Crystal record: KBi4O6I (P6/mmm)

KBi4O6I was derived from KAs4O6I (P6/mmm) by replacing As by Bi.

How was it computed?
Our DFT code relaxed the cell in PBEsol, with our DFT code's soft PAW datasets, plane waves to 420 eV, Gaussian smearing of 0.02 eV. That geometry also served for the hybrid HSEsol (VASP). A copy was also relaxed with the machine-learned potential MACE-MPA-0.

Computing times, on virtual CPUs of a shared Intel Xeon (Granite Rapids) server
Method | k-points | One run
PBEsol (our DFT code) | 5×5×3 | 46 s on 1 CPU
r2SCAN (our DFT code) | 5×5×3 | 86 s on 2 CPUs
HSEsol (VASP) | 3×3×2 | not given
MACE-MPA-0 | n/a | under 1 s on 1 CPU
One run is the wall time to compute the 12-atom cell from scratch, at fixed geometry with those k-points, plus any analysis of its bands, orbitals and charges, which differs between methods.

A machine-learned potential finds that this structure, once disturbed, distorts and gains at least 18 meV per atom. Spin-orbit coupling is left out of the properties listed below, though the crystal holds Bi and I. The formation energy's elemental references include the I2 molecule.

Where are the atoms?
data_KBi4O6I
_symmetry_space_group_name_H-M 'P6/mmm'
_symmetry_Int_Tables_number 191
_cell_length_a 6.023
_cell_length_b 6.023
_cell_length_c 9.682
_cell_angle_alpha 90
_cell_angle_beta 90
_cell_angle_gamma 120
loop_
_atom_site_label
_atom_site_fract_x
_atom_site_fract_y
_atom_site_fract_z
O1 0 0.5 0.3241
K1 0 0 0.5
Bi1 0.3333 0.6667 0.2071
I1 0 0 0

Bi has 3 I at 4.01 and 3 O at 2.07 Å.

What is known of its stability?
At 0 K, PBEsol finds it unstable, with imaginary vibration at the zone centre (down to 66i cm⁻¹).

What does the calculation predict?
Band gap (eV): PBEsol gives 2.00, HSEsol gives 3.06
Formation energy (eV/atom): PBEsol gives −1.139, MACE-MPA-0 gives −1.268
Volume per atom (Å³): PBEsol gives 25.35, MACE-MPA-0 gives 28.84
Harmonic-mean electron mass (m_e): PBEsol gives 0.335
Highest TO phonon at Γ (cm⁻¹): PBEsol gives 660, MACE-MPA-0 gives 583

In PBEsol the gap is nearly direct; the valence edge is mainly O p.